Hf4WRu (P4/mmm)

This crystal was modelled from Ta4WRu (P4/mmm) by replacing Ta by Hf.

How was it computed?
We optimised the atoms and lattice with plane-wave r2SCAN in VASP, keeping the symmetry. For comparison we relaxed it with PBEsol (VASP) and the machine-learned potential MACE-MPA-0.

Computing times, on virtual CPUs of a shared Intel Xeon server
Method | k-points | One run
r2SCAN (VASP) | 13×13×4 | not given
r2SCAN (GPAW) | 13×13×4 | 2.2 min on 8 CPUs
PBEsol (VASP) | 13×13×4 | not given
OFR2 (VASP) | 13×13×4 | not given
MACE-MPA-0 | n/a | under 1 s on 1 CPU
One run is the wall time to compute the 6-atom cell from scratch, at fixed geometry with those k-points, plus any analysis of its bands, orbitals and charges, which differs between methods.

The density of states is a broadened average over interpolated bands, and can be 20% or more from the value at the Fermi level itself.

Where are the atoms?
The crystal is tetragonal (P4/mmm). Its primitive cell in fractional coordinates:
a, b, c = 3.312, 3.312, 10.413 Å; α, β, γ = 90°, 90°, 90°
Ru 0.5 0.5 0.5
Hf 0 0 0.3503
Hf 0 0 0.6497
Hf 0.5 0.5 0.1526
Hf 0.5 0.5 0.8474
W 0 0 0

What does the calculation predict?
Property | Method and value
Formation energy (eV/atom) | r2SCAN gives −0.168, PBEsol gives −0.159, MACE-MPA-0 gives −0.175
Volume per atom (Å³) | r2SCAN gives 19.04, PBEsol gives 18.50, MACE-MPA-0 gives 19.36
Bulk modulus (GPa) | MACE-MPA-0 gives 137
Density of states within 0.4 eV of E_F (states/eV per atom) | r2SCAN gives 1.18, PBEsol gives 1.23

It has no band gap in r2SCAN.

What is known of its stability?
At 0 K, MACE-MPA-0 finds no imaginary vibration in a supercell of 24 atoms.